Crystal record: KC2S2 (I4/mmm)

KC2S2 was derived from LiC2O2 (C2/m) by replacing O by S, then replacing Li by K.

Method
r2SCAN: meta-GGA DFT (our DFT code), gave the structure
HSE06: hybrid DFT (VASP), at the r2SCAN geometry
PBEsol: plane-wave DFT (our DFT code), relaxed for itself

Computing times, on virtual CPUs of a shared Intel Xeon server
Method | k-points | One run
r2SCAN (our DFT code) | 5×5×6 | 1.9 min on 1 CPU
PBEsol (our DFT code) | 5×5×6 | 68 s on 1 CPU
MS0 (VASP) | 5×5×6 | not given
r2SCAN+D3(BJ) (our DFT code) | 5×5×6 | 60 s on 1 CPU
HSE06 (VASP) | 3×3×3 | not given
HSE12 (our DFT code) | 3×3×3 | 63 s on 1 CPU
One run is the wall time to compute the 10-atom cell from scratch, at fixed geometry with those k-points, plus any analysis of its bands, orbitals and charges, which differs between methods.

The cell's proportions changed by 77% as it relaxed. The formation energy's elemental references include diamond-cubic C and the S8 molecule.

Structure
The crystal is tetragonal (I4/mmm). Its primitive cell in JSON:
{"lattice_angstrom": [[1.916, -3.513, -5.5485], [1.916, -3.513, 5.5485], [-6.7871, 0.8563, 0.0]], "species": ["K", "K", "C", "C", "C", "C", "S", "S", "S", "S"], "fractional": [[0.75, 0.25, 0.0], [0.25, 0.75, 0.0], [0.5929, 0.4071, 0.5], [0.4071, 0.5929, 0.5], [0.4071, 0.4071, 0.3143], [0.5929, 0.5929, 0.6857], [0.7423, 0.2577, 0.5], [0.2577, 0.7423, 0.5], [0.2577, 0.2577, 0.0154], [0.7423, 0.7423, 0.9846]]}

Properties
Property | Method and value
Band gap (eV) | r2SCAN gives 1.82, HSE06 gives 2.30, PBEsol gives 1.55
Formation energy (eV/atom) | r2SCAN gives −0.301, PBEsol gives −0.177
Volume per atom (Å³) | r2SCAN gives 24.64, PBEsol gives 24.07
Mean static permittivity | r2SCAN gives 5.7, PBEsol gives 6.3

In r2SCAN the gap is indirect; the valence edge is mainly S p; the conduction edge is mainly C p and S p. LDA in the program GPAW disagrees on the volume per atom, giving 21.36 Å³.

Stability
At 0 K, r2SCAN finds no imaginary vibration at the zone centre.